Computed properties of YInW2O8 (P-3m1)

This crystal was built from ScInW2O8 (P-3m1) by replacing Sc by Y.

Method
Our DFT code relaxed the cell in HSE06, with our DFT code's soft PAW datasets, plane waves to 420 eV, Gaussian smearing of 0.02 eV. That geometry also served for G0W0@r2SCAN (VASP). A copy was also relaxed with r2SCAN (our DFT code).

Computing times, on virtual CPUs of a shared AMD EPYC server
Method | k-points | One run
HSE06 (our DFT code) | 5×5×4 | 44 s on 4 CPUs
HSE06 (VASP) | 3×3×2 | not given
r2SCAN (our DFT code) | 5×5×4 | 29 s on 1 CPU
r2SCAN+rVV10 (VASP) | 5×5×4 | not given
MGGAC (VASP) | 5×5×4 | not given
HSE12s (VASP) | 3×3×2 | not given
G0W0@r2SCAN (VASP) | 3×3×2 | not given
evGW0@r2SCAN (VASP) | 3×3×2 | not given
One run is the wall time to compute the 12-atom cell from scratch, at fixed geometry with those k-points, plus any analysis of its bands, orbitals and charges, which differs between methods. Semilocal runs correct the energies, forces and stresses of HSE06 (VASP) for a coarse k-mesh, and a single run's time leaves them out.

A machine-learned potential finds that this structure, once disturbed, distorts and gains at least 6 meV per atom. The G0W0@r2SCAN gap is rough, as its basis and k-mesh aren't fully converged. Spin-orbit coupling is left out of the properties listed below, though the crystal holds W.

Structure
Trigonal, P-3m1 (No. 164), with a = 6.010 Å, c = 7.683 Å
O 2d (1/3, 2/3, 0.477), 6i (0.1709, 0.3418, 0.178)
Y 1a (0, 0, 0)
In 1b (0, 0, 1/2)
W 2d (1/3, 2/3, 0.253)

Stability
At 0 K, PBEsol in our DFT code finds a vibration that is very soft or unstable.

Properties
Method | Band gap (eV) | Formation energy (eV/atom) | Volume per atom (Å³)
HSE06 | 5.31 | −2.356 | 20.03
G0W0@r2SCAN | 6.90 | n/a | n/a
r2SCAN | 4.06 | −2.490 | 19.35

In HSE06 the gap is direct; the valence edge is mainly In s and O p; the conduction edge is mainly W d and Y d. The self-consistent evGW0@r2SCAN in the program VASP gives a band gap of 7.04 eV.